Relaxed structures: RuCo2AlC

In RuCo2AlC, every Co atom was replaced by Fe or Ni. Each began in the structure of RuCo2AlC, and the atoms and the lattice relaxed within its symmetry.

RuCo2AlC (P4/mmm), spin-polarized, relaxed in optPBE-vdW (VASP):
{"group": "P4/mmm", "cell": {"a": 3.757, "c": 4.009}, "sites": [["Al", "1c", 0.5, 0.5, 0], ["C", "1b", 0, 0, 0.5], ["Co", "2e", 0, 0.5, 0.5], ["Ru", "1a", 0, 0, 0]]}

RuCo2AlC (P4/mmm), spin-polarized, relaxed in LDA (GPAW) (doubtful):
{"group": "P4/mmm", "cell": {"a": 3.679, "c": 3.925}, "sites": [["Al", "1c", 0.5, 0.5, 0], ["C", "1b", 0, 0, 0.5], ["Co", "2e", 0, 0.5, 0.5], ["Ru", "1a", 0, 0, 0]]}

RuCo2AlC (P4/mmm), spin-polarized, relaxed in r2SCAN (GPAW) (doubtful):
{"group": "P4/mmm", "cell": {"a": 3.744, "c": 3.965}, "sites": [["Al", "1c", 0.5, 0.5, 0], ["C", "1b", 0, 0, 0.5], ["Co", "2e", 0, 0.5, 0.5], ["Ru", "1a", 0, 0, 0]]}

RuFe2AlC (P4/mmm), spin-polarized, relaxed in optPBE-vdW (VASP):
{"group": "P4/mmm", "cell": {"a": 3.786, "c": 4.053}, "sites": [["Al", "1c", 0.5, 0.5, 0], ["C", "1b", 0, 0, 0.5], ["Fe", "2e", 0, 0.5, 0.5], ["Ru", "1a", 0, 0, 0]]}

RuFe2AlC (P4/mmm), spin-polarized, relaxed in r2SCAN (GPAW) (doubtful):
{"group": "P4/mmm", "cell": {"a": 3.799, "c": 4.025}, "sites": [["Al", "1c", 0.5, 0.5, 0], ["C", "1b", 0, 0, 0.5], ["Fe", "2e", 0, 0.5, 0.5], ["Ru", "1a", 0, 0, 0]]}

RuNi2AlC (P4/mmm), unstable to distortion according to a learned potential, relaxed in PBEsol (VASP):
{"group": "P4/mmm", "cell": {"a": 3.755, "c": 3.94}, "sites": [["Al", "1c", 0.5, 0.5, 0], ["C", "1b", 0, 0, 0.5], ["Ni", "2e", 0, 0.5, 0.5], ["Ru", "1a", 0, 0, 0]]}

RuNi2AlC (P4/mmm), unstable to distortion according to a learned potential, relaxed in optPBE-vdW (VASP):
{"group": "P4/mmm", "cell": {"a": 3.811, "c": 3.994}, "sites": [["Al", "1c", 0.5, 0.5, 0], ["C", "1b", 0, 0, 0.5], ["Ni", "2e", 0, 0.5, 0.5], ["Ru", "1a", 0, 0, 0]]}

RuNi2AlC (P4/mmm), unstable to distortion according to a learned potential, relaxed in LDA (GPAW):
{"group": "P4/mmm", "cell": {"a": 3.721, "c": 3.913}, "sites": [["Al", "1c", 0.5, 0.5, 0], ["C", "1b", 0, 0, 0.5], ["Ni", "2e", 0, 0.5, 0.5], ["Ru", "1a", 0, 0, 0]]}
